Relaxed structures: TaPt7

In TaPt7, every Pt atom was replaced by Ni or Pd. Each began in the structure of TaPt7, and the atoms and the lattice relaxed within its symmetry.

TaPt7 (C2/m), relaxed in PBEsol (VASP):
{"group": "C2/m", "cell": {"a": 8.835, "b": 3.902, "c": 7.902, "beta": 116.79}, "sites": [["Pt", "2c", 0, 0, 0.5], ["Pt", "4i", 0.0021, 0.5, 0.2423], ["Pt", "4i", 0.2476, 0.5, 0.6261], ["Pt", "4i", 0.2498, 0.5, 0.1245], ["Ta", "2a", 0, 0, 0]]}

TaPt7 (C2/m), relaxed in SCAN (VASP):
{"group": "C2/m", "cell": {"a": 8.829, "b": 3.866, "c": 7.903, "beta": 117.31}, "sites": [["Pt", "2c", 0, 0, 0.5], ["Pt", "4i", 0.0048, 0.5, 0.2408], ["Pt", "4i", 0.2447, 0.5, 0.6255], ["Pt", "4i", 0.2495, 0, 0.8757], ["Ta", "2a", 0, 0, 0]]}

TaPt7 (C2/m), relaxed in LDA (SIESTA):
{"group": "C2/m", "cell": {"a": 8.765, "b": 3.873, "c": 7.841, "beta": 116.77}, "sites": [["Pt", "2c", 0, 0, 0.5], ["Pt", "4i", 0.002, 0.5, 0.2424], ["Pt", "4i", 0.2478, 0.5, 0.6262], ["Pt", "4i", 0.2499, 0.5, 0.1244], ["Ta", "2a", 0, 0, 0]]}

TaNi7 (C2/m), spin-polarized, relaxed in PBEsol (VASP):
{"group": "C2/m", "cell": {"a": 7.95, "b": 3.539, "c": 7.066, "beta": 116.34}, "sites": [["Ni", "2c", 0, 0, 0.5], ["Ni", "4i", 0.0028, 0.5, 0.745], ["Ni", "4i", 0.2467, 0, 0.8645], ["Ni", "4i", 0.2473, 0.5, 0.6183], ["Ta", "2a", 0, 0, 0]]}

TaPd7 (C2/m), relaxed in PBEsol (VASP):
{"group": "C2/m", "cell": {"a": 8.73, "b": 3.895, "c": 7.757, "beta": 116.54}, "sites": [["Pd", "2c", 0, 0, 0.5], ["Pd", "4i", 0.0002, 0.5, 0.2441], ["Pd", "4i", 0.2486, 0, 0.3717], ["Pd", "4i", 0.2495, 0.5, 0.1247], ["Ta", "2a", 0, 0, 0]]}

TaPd7 (C2/m), relaxed in SCAN (VASP):
{"group": "C2/m", "cell": {"a": 8.769, "b": 3.904, "c": 7.788, "beta": 116.55}, "sites": [["Pd", "2c", 0, 0, 0.5], ["Pd", "4i", 0.0003, 0.5, 0.2425], ["Pd", "4i", 0.2482, 0, 0.3707], ["Pd", "4i", 0.2497, 0.5, 0.1242], ["Ta", "2a", 0, 0, 0]]}

TaPd7 (C2/m), relaxed in LDA (SIESTA):
{"group": "C2/m", "cell": {"a": 8.639, "b": 3.855, "c": 7.674, "beta": 116.54}, "sites": [["Pd", "2c", 0, 0, 0.5], ["Pd", "4i", 0.0002, 0.5, 0.2446], ["Pd", "4i", 0.2488, 0, 0.372], ["Pd", "4i", 0.2495, 0.5, 0.1248], ["Ta", "2a", 0, 0, 0]]}
